Computed properties of RbScSeS (Pc)

This crystal was built from CsScS2 (R3m) by replacing Cs by Rb, then making a 2 + 2 superlattice of S and Se (11-20) planes (on the ordered crystal's own axes).

How was it computed?
Our DFT code relaxed the cell in HSE06, with our DFT code's soft PAW datasets, plane waves to 420 eV, Gaussian smearing of 0.02 eV. That geometry also served for OFR2 (VASP). A copy was also relaxed with r2SCAN (our DFT code) and the machine-learned potential PET-OMAD-S.

Computing times, on virtual CPUs of a shared AMD EPYC server
Method | k-points | One run
HSE06 (our DFT code) | 4×3×3 | 2.7 min on 4 CPUs
r2SCAN (our DFT code) | 4×3×3 | 2.5 min on 1 CPU
OFR2 (VASP) | 4×3×3 | not given
PBEsol0 (VASP) | 2×2×2 | not given
PET-OMAD-S | n/a | under 1 s on 1 CPU
One run is the wall time to compute the 16-atom cell from scratch, at fixed geometry with those k-points, plus any analysis of its bands, orbitals and charges, which differs between methods.

The formation energy's elemental references include the S8 molecule. OFR2 is an orbital-free form of r2SCAN, made for metals, which takes the density's Laplacian in place of the kinetic energy density. OFR2 typically makes a semiconductor's gap 1.0 eV too narrow.

Where are the atoms?
data_RbScSeS
_symmetry_space_group_name_H-M 'Pc'
_symmetry_Int_Tables_number 7
_cell_length_a 8.125
_cell_length_b 7.858
_cell_length_c 6.787
_cell_angle_alpha 90
_cell_angle_beta 106.13
_cell_angle_gamma 90
loop_
_atom_site_label
_atom_site_fract_x
_atom_site_fract_y
_atom_site_fract_z
Se1 0.3042 0.6268 0.4329
S1 0.3172 0.1234 0.4408
Se2 0.6851 0.6268 0.2305
S2 0.6716 0.1235 0.2225
Sc1 0.4941 0.3651 0.3315
Sc2 0.4943 0.116 0.8316
Rb1 0.9995 0.3659 0.4884
Rb2 0.0004 0.1156 0.0105

What does the calculation predict?
Band gap (eV): HSE06 gives 2.62, r2SCAN gives 1.99, OFR2 gives 1.80
Formation energy (eV/atom): HSE06 gives −1.847, r2SCAN gives −1.926, PET-OMAD-S gives −1.679
Volume per atom (Å³): HSE06 gives 26.01, r2SCAN gives 26.02, PET-OMAD-S gives 25.13
Bulk modulus (GPa): PET-OMAD-S gives 44

In HSE06 the gap is direct in this ordered cell.

What is known of its stability?
At 0 K, PET-OMAD-S finds no imaginary vibration in a supercell of 32 atoms.